Crystal record: RuPdIr2Ge4 (Pm)

RuPdIr2Ge4 was modelled from RuPdNi2Ge4 (Pm; itself made from NiGe by substitution) by replacing Ni by Ir.

Method
We optimised the atoms and lattice with plane-wave PBEsol in VASP, keeping the symmetry. For comparison we relaxed it with the machine-learned potential SevenNet-0.

Computing times, on virtual CPUs of a shared server
Method | k-points | One run
PBEsol (VASP) | 6×11×6 | 2 min on 4 CPUs
SevenNet-0 | n/a | under 1 s on 1 CPU
One run is the wall time to compute the 8-atom cell from scratch, at fixed geometry with those k-points, plus any analysis of its bands, orbitals and charges, which differs between methods.

The density of states is a broadened average over interpolated bands, and can be 20% or more from the value at the Fermi level itself.

Structure
data_RuPdIr2Ge4
_symmetry_space_group_name_H-M 'Pm'
_symmetry_Int_Tables_number 6
_cell_length_a 5.704
_cell_length_b 3.311
_cell_length_c 6.446
_cell_angle_alpha 90
_cell_angle_beta 90.33
_cell_angle_gamma 90
loop_
_atom_site_label
_atom_site_fract_x
_atom_site_fract_y
_atom_site_fract_z
Ir1 0.5056 0 0.7041
Ir2 0.9978 0.5 0.2008
Ge1 0.699 0 0.0615
Ge2 0.3026 0.5 0.9286
Ge3 0.1815 0 0.4413
Ge4 0.8128 0.5 0.5662
Ru1 0.0048 0 0.799
Pd1 0.4959 0.5 0.2984

Stability
At 0 K, SevenNet-0 finds a vibration that is very soft or unstable.

Properties
Formation energy (eV/atom): PBEsol gives −0.370, SevenNet-0 gives −0.386
Volume per atom (Å³): PBEsol gives 15.22, SevenNet-0 gives 16.08
Bulk modulus (GPa): SevenNet-0 gives 132
Density of states at E_F (states/eV per atom): PBEsol gives 0.39

It has no band gap in PBEsol, and the states at the Fermi level are mainly Ir d and Ru d.